Relaxed structures: In5P2AsSb2

Films of In5P2AsSb2 with (010) faces were cut to different thicknesses. Each has the bulk's composition, and bare surfaces. Indices refer to the conventional cell of the ordered crystal (Cm). The in-plane lattice was held at the bulk's, and all atoms relaxed.

In5P2AsSb2 (Cm), relaxed in PBEsol:
{"group": "Cm", "cell": {"a": 22.655, "b": 4.363, "c": 6.173, "beta": 105.8}, "sites": [["As", "2a", 0.2001, 0.5, 0.948], ["In", "2a", 0.1067, 0.5, 0.5832], ["In", "2a", 0.1898, 0, 0.1797], ["In", "2a", 0.3043, 0.5, 0.8294], ["In", "2a", 0.3998, 0, 0.3812], ["In", "2a", 0.4995, 0.5, 0.0262], ["P", "2a", 0.0989, 0, 0.3491], ["P", "2a", 0.4015, 0.5, 0.157], ["Sb", "2a", 0.0032, 0.5, 0.7518], ["Sb", "2a", 0.2963, 0, 0.5444]]}

The (010) surface of In5P2AsSb2 (Cm), 4.4 Å film, relaxed in r2SCAN:
20
Lattice="21.9021 0.0008 0 -0.0015 6.2004 0 0 0 15.1839" pbc="T T F"
Sb 4.531 4.414 5.832
Sb 21.804 4.409 5.767
As 17.375 4.42 6.316
P 8.883 4.415 6.564
P 13.107 4.435 6.691
In 2.202 3.26 6.911
In 19.597 3.278 7.104
In 6.714 3.308 7.236
In 15.268 3.404 7.525
In 0.021 0.314 7.582
In 10.971 3.414 7.602
In 4.318 0.303 7.659
In 17.666 0.208 7.948
In 8.647 0.177 8.08
In 13.154 0.16 8.273
P 2.156 1.335 8.493
P 19.835 1.315 8.62
As 6.425 1.32 8.869
Sb 10.854 1.309 9.417
Sb 15.483 1.314 9.352

The (010) surface of In5P2AsSb2 (Cm), 4.4 Å film, relaxed in PBEsol:
20
Lattice="21.8025 0.0006 0 -0.0015 6.1712 0 0 0 15.1839" pbc="T T F"
Sb 21.71 4.385 5.799
Sb 4.505 4.389 5.859
As 17.301 4.396 6.296
P 8.839 4.392 6.535
P 13.046 4.411 6.644
In 2.193 3.246 6.959
In 19.506 3.263 7.129
In 6.687 3.295 7.254
In 15.195 3.393 7.511
In 0.022 0.319 7.602
In 10.922 3.405 7.582
In 4.294 0.308 7.673
In 17.589 0.209 7.93
In 8.605 0.177 8.055
In 13.095 0.16 8.225
P 2.146 1.325 8.54
P 19.741 1.307 8.649
As 6.401 1.311 8.888
Sb 15.407 1.303 9.325
Sb 10.81 1.298 9.385

The (010) surface of In5P2AsSb2 (Cm), 6.5 Å film, relaxed in r2SCAN:
30
Lattice="21.9021 0.0008 0 -0.0015 6.2004 0 0 0 17.3655" pbc="T T F"
Sb 4.446 4.686 6.117
Sb 21.837 4.672 6.133
P 13.114 4.709 6.327
As 17.504 4.671 6.28
P 8.801 4.657 6.373
In 10.978 3.466 6.842
In 15.247 3.459 6.836
In 2.198 3.205 6.917
In 19.575 3.208 6.929
In 6.752 3.281 6.901
P 2.169 1.337 8.682
As 6.571 1.319 8.684
Sb 10.924 1.335 8.685
Sb 15.37 1.33 8.683
P 19.719 1.324 8.681
In 8.662 5.839 8.685
In 13.141 5.799 8.684
In 17.682 5.888 8.682
In 4.318 6.024 8.683
In 21.895 6.05 8.681
In 2.197 3.205 10.447
In 19.575 3.207 10.434
In 6.751 3.281 10.467
In 10.979 3.466 10.528
In 15.248 3.459 10.53
P 8.801 4.656 10.996
P 13.114 4.709 11.041
As 17.505 4.671 11.084
Sb 4.445 4.685 11.248
Sb 21.837 4.673 11.229

The (010) surface of In5P2AsSb2 (Cm), 6.5 Å film, relaxed in PBEsol:
30
Lattice="21.8025 0.0006 0 -0.0015 6.1712 0 0 0 17.3655" pbc="T T F"
Sb 4.43 4.677 6.127
Sb 21.736 4.666 6.141
P 13.052 4.687 6.325
As 17.421 4.657 6.28
P 8.764 4.639 6.372
In 2.188 3.21 6.94
In 6.722 3.272 6.926
In 10.929 3.445 6.868
In 15.176 3.441 6.865
In 19.487 3.203 6.951
P 2.157 1.332 8.68
As 6.538 1.299 8.685
Sb 10.873 1.306 8.686
Sb 15.303 1.301 8.684
P 19.633 1.313 8.68
In 13.082 5.739 8.684
In 8.616 5.786 8.685
In 17.615 5.842 8.682
In 4.288 5.988 8.683
In 21.797 6.019 8.679
In 2.188 3.208 10.422
In 19.488 3.203 10.409
In 6.721 3.273 10.443
In 10.929 3.446 10.502
In 15.177 3.441 10.502
P 8.764 4.639 10.998
P 13.054 4.687 11.044
As 17.423 4.657 11.084
Sb 4.427 4.677 11.24
Sb 21.736 4.668 11.218

The (010) surface of In5P2AsSb2 (Cm), 8.7 Å film, relaxed in r2SCAN:
40
Lattice="21.9021 0.0008 0 -0.0015 6.2004 0 0 0 19.5471" pbc="T T F"
Sb 4.492 4.644 5.964
Sb 21.806 4.633 5.966
As 17.465 4.672 6.276
P 8.835 4.667 6.433
P 13.104 4.731 6.447
In 2.202 3.322 6.934
In 6.769 3.346 7.018
In 19.558 3.292 7.024
In 15.235 3.507 7.023
In 10.987 3.498 7.055
In 21.894 6.2 8.346
In 4.328 6.176 8.363
P 2.171 1.403 8.602
In 17.67 6.007 8.563
As 6.575 1.384 8.742
P 19.721 1.385 8.696
In 8.664 5.931 8.651
In 13.141 5.895 8.729
Sb 10.918 1.409 8.886
Sb 15.368 1.412 8.851
Sb 4.416 4.512 10.696
Sb 21.868 4.509 10.662
In 2.191 2.794 10.819
As 17.526 4.485 10.805
In 19.616 2.831 10.896
P 8.769 4.485 10.852
P 13.121 4.503 10.945
In 6.72 2.906 10.984
In 10.944 3.1 11.202
In 15.28 3.076 11.184
In 8.608 0.192 12.524
In 17.721 0.246 12.529
In 0.037 0.398 12.493
In 4.284 0.407 12.524
In 13.154 0.222 12.613
P 2.154 1.63 13.1
P 19.787 1.567 13.114
As 6.514 1.572 13.271
Sb 10.856 1.532 13.582
Sb 15.444 1.544 13.583

The (010) surface of In5P2AsSb2 (Cm), 8.7 Å film, relaxed in PBEsol:
40
Lattice="21.8025 0.0006 0 -0.0015 6.1712 0 0 0 19.5471" pbc="T T F"
Sb 4.479 4.621 5.975
Sb 21.703 4.611 5.975
As 17.378 4.655 6.281
P 8.802 4.652 6.442
P 13.042 4.716 6.463
In 2.193 3.321 6.962
In 6.744 3.339 7.054
In 19.465 3.287 7.055
In 10.939 3.484 7.098
In 15.161 3.495 7.065
In 21.797 0 8.341
In 4.303 6.145 8.36
P 2.159 1.391 8.603
In 17.594 5.972 8.567
P 19.633 1.372 8.701
In 8.623 5.893 8.662
In 13.083 5.859 8.745
As 6.543 1.369 8.755
Sb 10.867 1.395 8.912
Sb 15.302 1.398 8.874
Sb 21.767 4.481 10.635
Sb 4.4 4.484 10.674
In 2.182 2.773 10.802
P 8.731 4.458 10.846
As 17.443 4.455 10.792
In 19.525 2.807 10.885
P 13.06 4.477 10.944
In 6.694 2.886 10.98
In 10.895 3.086 11.207
In 15.205 3.06 11.187
In 0.038 0.398 12.45
In 8.565 0.201 12.492
In 17.646 0.254 12.494
In 4.261 0.409 12.483
In 13.095 0.236 12.585
P 2.141 1.63 13.084
P 19.703 1.567 13.105
As 6.478 1.569 13.267
Sb 10.803 1.525 13.572
Sb 15.381 1.536 13.572
